Computed properties of WMoS2Te2 (Pmn21)

The starting structure is that of WTe2 (Pmn2_1), with half of the W replaced by Mo and half of the Te replaced by S in one ordered arrangement.

Method
rev-vdW-DF2: plane-wave DFT (VASP), gave the structure

Computing times, on virtual CPUs of a shared server
Method | k-points | One run
rev-vdW-DF2 (VASP) | 10×6×3 | 3.1 min on 12 CPUs
One run is the wall time to compute the 12-atom cell from scratch, at fixed geometry with those k-points, plus any analysis of its bands, orbitals and charges, which differs between methods.

Spin-orbit coupling is left out of the properties listed below, though the crystal holds Te and W. The formation energy's elemental references include the S8 molecule.

Structure
The crystal is orthorhombic, Pmn21 (No. 31), with a = 3.293 Å, b = 5.981 Å, c = 14.203 Å. Its sites are S 2a (0, 0.223, 0.8898), 2a (0, 0.561, 0.0905); Mo 2a (0, 0.949, 0.0143); Te 2a (0, 0.287, 0.3881), 2a (0, 0.947, 0.6587); W 2a (0, 0.672, 0.5038).

Properties
Property | rev-vdW-DF2
Band gap (eV) | 0.09
Formation energy (eV/atom) | −0.500
Volume per atom (Å³) | 23.31